Relaxed structures: Ho2CN2O2

In Ho2CN2O2, every Ho atom was replaced by Gd or Lu. Each began in the structure of Ho2CN2O2, and the atoms and the lattice relaxed within its symmetry.

Gd2CN2O2 (P-3m1), spin-polarized, relaxed in PBEsol (VASP):
{"group": "P-3m1", "cell": {"a": 3.754, "c": 8.167}, "sites": [["C", "1a", 0, 0, 0], ["Gd", "2d", "1/3", "2/3", 0.3213], ["N", "2c", 0, 0, 0.1512], ["O", "2d", "1/3", "2/3", 0.6025]]}

Gd2CN2O2 (P-3m1), spin-polarized, relaxed in r2SCAN (our DFT code):
{"group": "P-3m1", "cell": {"a": 3.778, "c": 8.227}, "sites": [["C", "1a", 0, 0, 0], ["Gd", "2d", "1/3", "2/3", 0.3211], ["N", "2c", 0, 0, 0.1492], ["O", "2d", "1/3", "2/3", 0.6029]]}

Gd2CN2O2 (P-3m1), held on the lattice of Ho2CN2O2, spin-polarized, relaxed in PBEsol (VASP):
{"group": "P-3m1", "cell": {"a": 3.682, "c": 8.093}, "sites": [["C", "1a", 0, 0, 0], ["Gd", "2d", "1/3", "2/3", 0.3197], ["N", "2c", 0, 0, 0.152], ["O", "2d", "1/3", "2/3", 0.6022]]}

Gd2CN2O2 (P-3m1), held on the lattice of Ho2CN2O2, spin-polarized, relaxed in r2SCAN (our DFT code):
{"group": "P-3m1", "cell": {"a": 3.702, "c": 8.145}, "sites": [["C", "1a", 0, 0, 0], ["Gd", "2d", "1/3", "2/3", 0.3195], ["N", "2c", 0, 0, 0.1501], ["O", "2d", "1/3", "2/3", 0.6026]]}
